Relaxed structures: Ti2NbRuAl4

In Ti2NbRuAl4, every Ru atom was replaced by Cu, Mo or Rh. Each began in the structure of Ti2NbRuAl4, and the atoms and the lattice relaxed within its symmetry.

Ti2NbCuAl4 (Pmmm), relaxed in PBEsol (VASP):
{"group": "Pmmm", "cell": {"a": 3.762, "b": 4.024, "c": 8.03}, "sites": [["Al", "1a", 0, 0, 0], ["Al", "1h", 0.5, 0.5, 0.5], ["Al", "2s", 0.5, 0, 0.2591], ["Cu", "1c", 0, 0, 0.5], ["Nb", "1f", 0.5, 0.5, 0], ["Ti", "2r", 0, 0.5, 0.259]]}

Ti2NbMoAl4 (Pmmm), relaxed in PBEsol (VASP):
{"group": "Pmmm", "cell": {"a": 3.656, "b": 4.061, "c": 8.423}, "sites": [["Al", "1a", 0, 0, 0], ["Al", "1h", 0.5, 0.5, 0.5], ["Al", "2r", 0, 0.5, 0.2575], ["Mo", "1c", 0, 0, 0.5], ["Nb", "1f", 0.5, 0.5, 0], ["Ti", "2s", 0.5, 0, 0.2584]]}

Ti2NbRhAl4 (Pmmm), relaxed in PBEsol (VASP):
{"group": "Pmmm", "cell": {"a": 3.823, "b": 4.016, "c": 7.954}, "sites": [["Al", "1a", 0, 0, 0], ["Al", "1h", 0.5, 0.5, 0.5], ["Al", "2s", 0.5, 0, 0.2658], ["Nb", "1f", 0.5, 0.5, 0], ["Rh", "1c", 0, 0, 0.5], ["Ti", "2r", 0, 0.5, 0.2564]]}
